Relaxed structures: Sr2Ca2Zn3

One point defect at a time was put into Sr2Ca2Zn3: Zn vacancy (11-fold site); Ca interstitial. The perfect cell has 28 atoms. Its lattice was held, and the atoms relaxed.

A neutral Zn vacancy (11-fold site) in Sr2Ca2Zn3 (R-3m), 28-atom cell, relaxed in r2SCAN (VASP):
{"group": "R3m", "cell": {"a": 10.517, "c": 26.872}, "sites": [["Ca", "3a", 0, 0, 0.1276], ["Ca", "3a", 0, 0, 0.8672], ["Ca", "9b", 0.0027, 0.5013, 0.8714], ["Ca", "9b", 0.0064, 0.5032, 0.1307], ["Sr", "3a", 0, 0, 0.3763], ["Sr", "3a", 0, 0, 0.6177], ["Sr", "9b", 0.0015, 0.5008, 0.6228], ["Sr", "9b", 0.005, 0.5025, 0.3785], ["Zn", "3a", 0, 0, 0.2407], ["Zn", "3a", 0, 0, 0.4987], ["Zn", "9b", 0.1672, 0.3344, 0.089], ["Zn", "9b", 0.1676, 0.3351, 0.5775], ["Zn", "9b", 0.1692, 0.3385, 0.835]]}

A neutral Zn vacancy (11-fold site) in Sr2Ca2Zn3 (R-3m), 28-atom cell, relaxed in PBEsol (VASP):
{"group": "R3m", "cell": {"a": 10.388, "c": 26.478}, "sites": [["Ca", "3a", 0, 0, 0.3732], ["Ca", "3a", 0, 0, 0.6325], ["Ca", "9b", 0.1674, 0.3349, 0.9613], ["Ca", "9b", 0.1694, 0.3388, 0.7033], ["Sr", "3a", 0, 0, 0.1239], ["Sr", "3a", 0, 0, 0.882], ["Sr", "9b", 0.1678, 0.3356, 0.2101], ["Sr", "9b", 0.1694, 0.3388, 0.4551], ["Zn", "3a", 0, 0, 0.0016], ["Zn", "3a", 0, 0, 0.2593], ["Zn", "9b", 0.0012, 0.5006, 0.7438], ["Zn", "9b", 0.0022, 0.5011, 0.2561], ["Zn", "9b", 0.0054, 0.5027, 0.9983]]}

A neutral Ca interstitial in Sr2Ca2Zn3 (R-3m), 28-atom cell, relaxed in r2SCAN (VASP):
{"group": "R-3m", "cell": {"a": 10.517, "c": 26.872}, "sites": [["Ca", "3b", 0, 0, 0.5], ["Ca", "6c", 0, 0, 0.3707], ["Ca", "18h", 0.0038, 0.5019, 0.6321], ["Sr", "6c", 0, 0, 0.1168], ["Sr", "18h", 0.0278, 0.5139, 0.8785], ["Zn", "3a", 0, 0, 0], ["Zn", "6c", 0, 0, 0.2622], ["Zn", "9e", 0, 0.5, 0], ["Zn", "18h", 0.0163, 0.5081, 0.2506]]}

A neutral Ca interstitial in Sr2Ca2Zn3 (R-3m), 28-atom cell, relaxed in PBEsol (VASP):
{"group": "R-3m", "cell": {"a": 10.388, "c": 26.478}, "sites": [["Ca", "3a", 0, 0, 0], ["Ca", "6c", 0, 0, 0.1287], ["Ca", "18h", 0.0038, 0.5019, 0.1314], ["Sr", "6c", 0, 0, 0.3828], ["Sr", "18h", 0.0278, 0.5139, 0.378], ["Zn", "3b", 0, 0, 0.5], ["Zn", "6c", 0, 0, 0.2374], ["Zn", "9d", 0, 0.5, 0.5], ["Zn", "18h", 0.0152, 0.5076, 0.751]]}
